BaSr3Mg4Bi4S2 (Amm2)

BaSr3Mg4Bi4S2 was built from Sr2Ca2Bi2S (I4/mmm) by replacing 25% of the Sr by Ba in an ordered pattern, then replacing Ca by Mg.

Method
r2SCAN: meta-GGA DFT (VASP), gave the structure
HSE06: hybrid DFT (VASP), at the r2SCAN geometry
PBEsol: plane-wave DFT (GPAW), relaxed for itself

Computing times, on virtual CPUs of a shared Intel Xeon server
Method | k-points | One run
r2SCAN (VASP) | 4×4×4 | not given
PBEsol (GPAW) | 4×4×4 | 4.3 min on 8 CPUs
HSE06 (VASP) | 3×2×3 | not given
One run is the wall time to compute the 14-atom cell from scratch, at fixed geometry with those k-points, plus any analysis of its bands, orbitals and charges, which differs between methods.

A machine-learned potential finds that this structure, once disturbed, distorts and gains at least 23 meV per atom. Spin-orbit coupling is left out of the properties listed below, though the crystal holds Bi. The formation energy's elemental references include the S8 molecule.

Structure
The crystal is orthorhombic (Amm2). Its primitive cell in extended XYZ format, in Å:
14
Lattice="4.9093 4.9093 0 4.9072 -4.9072 0 -2.4547 -2.4547 -8.7118" pbc="T T T"
S 0 0 -0.064
S 2.454 -2.454 -8.708
Mg 2.442 0.006 -8.709
Mg 2.465 -4.913 -8.709
Mg 4.913 -2.465 -8.709
Mg -0.006 -2.442 -8.709
Ba 2.455 2.455 -5.7
Sr 2.454 -2.454 -5.768
Sr 4.908 0.001 -2.93
Sr 0 0 -2.96
Bi 2.455 2.455 -2.123
Bi 2.454 -2.454 -2.235
Bi 4.908 0.001 -6.557
Bi 0 0 -6.524

Properties
Method | Band gap (eV) | Formation energy (eV/atom) | Volume per atom (Å³) | Harmonic-mean electron mass (m_e)
r2SCAN | 0.41 | −1.127 | 29.98 | 0.125
HSE06 | 0.50 | n/a | n/a | n/a
PBEsol | 0.00 | −0.984 | 29.33 | n/a

In r2SCAN the gap is indirect; the valence edge is mainly Bi p; the conduction edge is mainly Mg s and Sr d.

Stability
At 0 K, the machine-learned potential SevenNet-l3i5 finds no imaginary vibration in a supercell of 56 atoms.